Relaxed structures: Ga3AlPAs3

In Ga3AlPAs3, every As atom was replaced by Sb or Bi. Each began in the structure of Ga3AlPAs3, and the atoms and the lattice relaxed within its symmetry.

Ga3AlPSb3 (Cm), relaxed in PBE (VASP):
{"group": "Cm", "cell": {"a": 14.142, "b": 4.278, "c": 7.403, "beta": 100.1}, "sites": [["Al", "2a", 0.0172, 0, 0.0022], ["Ga", "2a", 0.2433, 0.5, 0.2278], ["Ga", "2a", 0.2458, 0, 0.7713], ["Ga", "2a", 0.4941, 0, 0.4997], ["P", "2a", 0.1888, 0, 0.0631], ["Sb", "2a", 0.1858, 0.5, 0.5626], ["Sb", "2a", 0.4358, 0.5, 0.3016], ["Sb", "2a", 0.4392, 0, 0.8217]]}

Ga3AlPSb3 (Cm), relaxed in AM05 (SIESTA):
{"group": "Cm", "cell": {"a": 14.037, "b": 4.242, "c": 7.334, "beta": 100.11}, "sites": [["Al", "2a", 0.0166, 0, 0.002], ["Ga", "2a", 0.2435, 0.5, 0.2283], ["Ga", "2a", 0.246, 0, 0.7708], ["Ga", "2a", 0.4944, 0, 0.4996], ["P", "2a", 0.1892, 0, 0.0637], ["Sb", "2a", 0.1858, 0.5, 0.5625], ["Sb", "2a", 0.4356, 0.5, 0.3019], ["Sb", "2a", 0.4389, 0, 0.8212]]}

Ga3AlPBi3 (Cm), relaxed in PBE (VASP):
{"group": "Cm", "cell": {"a": 14.524, "b": 4.387, "c": 7.625, "beta": 100.02}, "sites": [["Al", "2a", 0.0223, 0, 0.002], ["Bi", "2a", 0.1858, 0.5, 0.5614], ["Bi", "2a", 0.436, 0.5, 0.2973], ["Bi", "2a", 0.4386, 0, 0.8258], ["Ga", "2a", 0.2421, 0.5, 0.2199], ["Ga", "2a", 0.2432, 0, 0.7783], ["Ga", "2a", 0.4927, 0, 0.5018], ["P", "2a", 0.1892, 0, 0.0635]]}

Ga3AlPBi3 (Cm), relaxed in AM05 (SIESTA):
{"group": "Cm", "cell": {"a": 14.42, "b": 4.353, "c": 7.545, "beta": 100.04}, "sites": [["Al", "2a", 0.0219, 0, 0.0016], ["Bi", "2a", 0.1857, 0.5, 0.5617], ["Bi", "2a", 0.4357, 0.5, 0.2976], ["Bi", "2a", 0.4384, 0, 0.8249], ["Ga", "2a", 0.2421, 0.5, 0.221], ["Ga", "2a", 0.2436, 0, 0.7777], ["Ga", "2a", 0.493, 0, 0.5009], ["P", "2a", 0.1896, 0, 0.0645]]}

Ga3AlPSb3 (P1), held on the lattice of Ga3AlPAs3, relaxed in PBE (VASP):
8
Lattice="6.6625 -2.0108 -0.0057 6.6626 2.011 -0.0057 -1.2172 0.0001 6.8463" pbc="T T T"
Al 13.054 -0.008 0.002
Sb 7.281 -0.008 1.224
Ga 9.792 0.002 1.534
Sb 3.66 0.002 2.984
Ga 6.149 0.006 3.44
Sb 0.007 0.005 4.827
Ga 2.491 0.001 5.264
P 9.633 0.001 6.35

Ga3AlPSb3 (P1), held on the lattice of Ga3AlPAs3, relaxed in AM05 (SIESTA):
8
Lattice="6.6192 -1.9975 -0.0031 6.6192 1.9975 -0.0031 -1.2067 0 6.8001" pbc="T T T"
Al 12.965 -0.013 0.047
Sb 7.231 -0.013 1.258
Ga 9.734 0.002 1.488
Sb 3.642 0.002 2.928
Ga 6.099 0.009 3.458
Sb 0.004 0.008 4.832
Ga 2.484 0.002 5.191
P 9.58 0.001 6.272
